Relaxed structures: Ge4SSe2Te

A uniaxial stress strained Ge4SSe2Te along [001]. Positive strain is tensile. Indices refer to the conventional cell of the ordered crystal (Pm). The atoms and the rest of the lattice relaxed, so that the only stress is the imposed one.

Ge4SSe2Te (Pm), +1.5% uniaxial strain along [001], relaxed in rev-vdW-DF2 (VASP):
{"group": "Pm", "cell": {"a": 4.419, "b": 3.927, "c": 11.235, "beta": 90.68}, "sites": [["Ge", "1a", 0.5703, 0, 0.3535], ["Ge", "1a", 0.8915, 0, 0.8813], ["Ge", "1b", 0.1528, 0.5, 0.1142], ["Ge", "1b", 0.3786, 0.5, 0.634], ["S", "1a", 0.5059, 0, 0.1402], ["Se", "1a", 0.9895, 0, 0.6554], ["Se", "1b", 0.5014, 0.5, 0.8616], ["Te", "1b", 0.01, 0.5, 0.3597]]}

Ge4SSe2Te (Pm), +3% uniaxial strain along [001], relaxed in rev-vdW-DF2 (VASP):
{"group": "Pm", "cell": {"a": 4.392, "b": 3.935, "c": 11.401, "beta": 90.99}, "sites": [["Ge", "1a", 0.5772, 0, 0.3502], ["Ge", "1a", 0.8889, 0, 0.8784], ["Ge", "1b", 0.1558, 0.5, 0.1168], ["Ge", "1b", 0.3715, 0.5, 0.6377], ["S", "1a", 0.513, 0, 0.1397], ["Se", "1a", 0.9789, 0, 0.6554], ["Se", "1b", 0.4944, 0.5, 0.8621], ["Te", "1b", 0.0202, 0.5, 0.3596]]}

Ge4SSe2Te (Pm), +4.5% uniaxial strain along [001], relaxed in rev-vdW-DF2 (VASP):
{"group": "Pm", "cell": {"a": 4.366, "b": 3.942, "c": 11.568, "beta": 91.61}, "sites": [["Ge", "1a", 0.5897, 0, 0.3464], ["Ge", "1a", 0.8837, 0, 0.8758], ["Ge", "1b", 0.159, 0.5, 0.1189], ["Ge", "1b", 0.3615, 0.5, 0.6417], ["S", "1a", 0.5201, 0, 0.1389], ["Se", "1a", 0.965, 0, 0.6556], ["Se", "1b", 0.4846, 0.5, 0.8633], ["Te", "1b", 0.0363, 0.5, 0.3593]]}

Ge4SSe2Te (Pm), +4.5% uniaxial strain along [001], other dimensions held, relaxed in rev-vdW-DF2 (VASP):
{"group": "Pm", "cell": {"a": 4.45, "b": 3.92, "c": 11.567, "beta": 90.65}, "sites": [["Ge", "1a", 0.58, 0, 0.3476], ["Ge", "1a", 0.884, 0, 0.8767], ["Ge", "1b", 0.1583, 0.5, 0.1191], ["Ge", "1b", 0.3711, 0.5, 0.64], ["S", "1a", 0.5123, 0, 0.1403], ["Se", "1a", 0.982, 0, 0.657], ["Se", "1b", 0.4933, 0.5, 0.8609], ["Te", "1b", 0.0191, 0.5, 0.3582]]}
